Relaxed structures: ZrN

One point defect at a time was put into ZrN: N vacancy; Zr vacancy. The perfect cell has 36 atoms. Its lattice was held, and the atoms relaxed.

A neutral N vacancy in ZrN (P63/mmc), 36-atom cell, relaxed in LDA (VASP):
{"group": "R-3m", "cell": {"a": 9.443, "c": 16.238}, "sites": [["N", "3b", 0, 0, 0.5], ["N", "6c", 0, 0, 0.1617], ["N", "6c", 0, 0, 0.3326], ["N", "18f", 0, 0.3339, 0], ["N", "18g", 0, 0.3327, 0.5], ["Zr", "18h", 0.1067, 0.5534, 0.5818], ["Zr", "18h", 0.1105, 0.5553, 0.2507], ["Zr", "18h", 0.1109, 0.5554, 0.9159]]}

A neutral Zr vacancy in ZrN (P63/mmc), 36-atom cell, relaxed in LDA (VASP):
{"group": "R3m", "cell": {"a": 9.443, "c": 16.238}, "sites": [["N", "9b", 0.0991, 0.5496, 0.3914], ["N", "9b", 0.0996, 0.5498, 0.219], ["N", "9b", 0.1079, 0.5539, 0.0544], ["N", "9b", 0.108, 0.554, 0.89], ["N", "9b", 0.11, 0.555, 0.556], ["N", "9b", 0.1106, 0.5553, 0.7228], ["Zr", "3a", 0, 0, 0.3069], ["Zr", "3a", 0, 0, 0.9716], ["Zr", "9b", 0.2173, 0.1086, 0.8024], ["Zr", "9b", 0.2182, 0.1091, 0.4742], ["Zr", "9b", 0.2197, 0.1098, 0.1403], ["Zr", "18c", 0.0026, 0.3401, 0.3052]]}
